Relaxed structures: Ga3Al2N5

In Ga3Al2N5, one Al atom in 6 (site 1 of 2) was replaced by Si, Cd or Sn. All runs used one cell of 30 atoms, in which the atoms and the lattice relaxed.

Ga3Al2N5 (Cm), relaxed in PBEsol (VASP):
{"group": "Cm", "cell": {"a": 10.431, "b": 3.147, "c": 7.705, "beta": 119.55}, "sites": [["Al", "2a", 0.1006, 0.5, 0.4024], ["Al", "2a", 0.1985, 0, 0.7969], ["Ga", "2a", 0.3004, 0.5, 0.1985], ["Ga", "2a", 0.4003, 0, 0.6001], ["Ga", "2a", 0.4999, 0.5, 0.0019], ["N", "2a", 0.0055, 0, 0.2591], ["N", "2a", 0.1036, 0.5, 0.6509], ["N", "2a", 0.1995, 0, 0.0425], ["N", "2a", 0.2959, 0.5, 0.4478], ["N", "2a", 0.3957, 0, 0.8498]]}

Si substituting for Al (site 1 of 2) in Ga3Al2N5 (Cm), 1 in 6, relaxed in PBEsol (VASP):
30
Lattice="-5.218 -4.7152 0.0053 -5.218 4.7152 0.0053 3.8017 0 -6.6945" pbc="T T T"
Ga -1.441 -4.703 -6.662
Ga -1.441 1.56 -6.662
N 0.558 -1.572 -6.502
N -4.732 -0.007 -6.413
N 0.486 1.579 -6.418
Ga -4.249 -1.572 -5.361
Ga 0.97 0.015 -5.375
Ga -4.248 1.557 -5.37
N -2.327 -1.572 -4.963
N -7.57 0.009 -4.929
N -2.352 1.563 -4.935
Al -1.879 -3.13 -3.997
Al -1.879 -0.014 -3.997
Al -1.901 3.143 -3.988
N -5.248 -1.572 -3.693
N -0.014 -0.001 -3.701
N -5.232 1.573 -3.696
Ga -4.746 -3.133 -2.672
Ga -4.746 -0.01 -2.672
Ga -4.742 3.143 -2.674
N -2.776 -3.05 -2.279
N -2.776 -0.094 -2.279
N -2.821 3.143 -2.325
Si -2.367 -1.572 -1.354
Al -7.591 0 -1.342
Al -2.373 1.571 -1.348
N -5.738 -3.145 -1.004
N -5.738 0.002 -1.004
N -5.839 3.143 -1.008
Ga -5.227 -1.572 0.002

Cd substituting for Al (site 1 of 2) in Ga3Al2N5 (Cm), 1 in 6, spin-polarized, relaxed in PBEsol (VASP):
30
Lattice="-5.2656 -4.7666 0.0003 -5.2656 4.7666 0.0003 3.8299 0 -6.766" pbc="T T T"
Ga -6.665 0.018 -6.754
Ga -1.399 1.57 -6.754
Ga -1.481 -1.589 -6.725
N -4.728 0.015 -6.457
N 0.538 1.574 -6.457
N 0.379 -1.589 -6.257
Ga -4.313 -1.589 -5.411
Ga 0.976 0.009 -5.382
Ga -4.29 1.58 -5.382
N -2.413 -1.589 -4.998
N -7.621 -0.018 -5.049
N -2.356 1.606 -5.05
Al -1.937 -3.194 -4.074
Al -1.937 0.016 -4.074
Al -1.907 3.178 -4.06
N -5.304 -1.589 -3.728
N -0.071 -0.008 -3.725
N -5.336 1.597 -3.724
Ga -4.816 -3.192 -2.709
Ga -4.816 0.014 -2.709
Ga -4.745 3.178 -2.733
N -2.917 -3.388 -2.49
N -2.917 0.21 -2.49
N -2.803 3.178 -2.383
Cd -2.397 -1.589 -1.385
Al -7.66 -0.026 -1.375
Al -2.394 1.615 -1.375
N -5.787 -3.175 -1.007
N -5.787 -0.003 -1.007
N -5.53 3.178 -0.982

Sn substituting for Al (site 1 of 2) in Ga3Al2N5 (Cm), 1 in 6, relaxed in PBEsol (VASP):
30
Lattice="-5.2758 -4.776 -0.0013 -5.2758 4.776 -0.0013 3.8352 0 -6.7844" pbc="T T T"
Ga -1.498 -1.592 -6.754
Ga -6.681 0.028 -6.76
Ga -1.405 1.564 -6.759
N -4.748 0.009 -6.49
N 0.528 1.583 -6.489
N 0.42 -1.592 -6.34
Ga -4.322 -1.592 -5.43
Ga 0.981 0.029 -5.394
Ga -4.295 1.563 -5.395
N -2.406 -1.592 -5.013
N -7.638 -0.012 -5.047
N -2.362 1.604 -5.046
Al -1.925 -3.199 -4.1
Al -1.925 0.015 -4.1
Al -1.912 3.184 -4.069
N -5.317 -1.592 -3.747
N -0.06 -0.005 -3.74
N -5.336 1.597 -3.742
Ga -4.75 3.184 -2.753
Ga -4.85 -3.197 -2.724
Ga -4.85 0.013 -2.724
N -2.897 -3.323 -2.46
N -2.897 0.139 -2.46
N -2.819 3.184 -2.387
Sn -2.4 -1.592 -1.376
Al -7.675 -0.039 -1.376
Al -2.399 1.631 -1.374
N -5.806 -3.185 -1.012
N -5.806 0.001 -1.012
N -5.62 3.184 -1
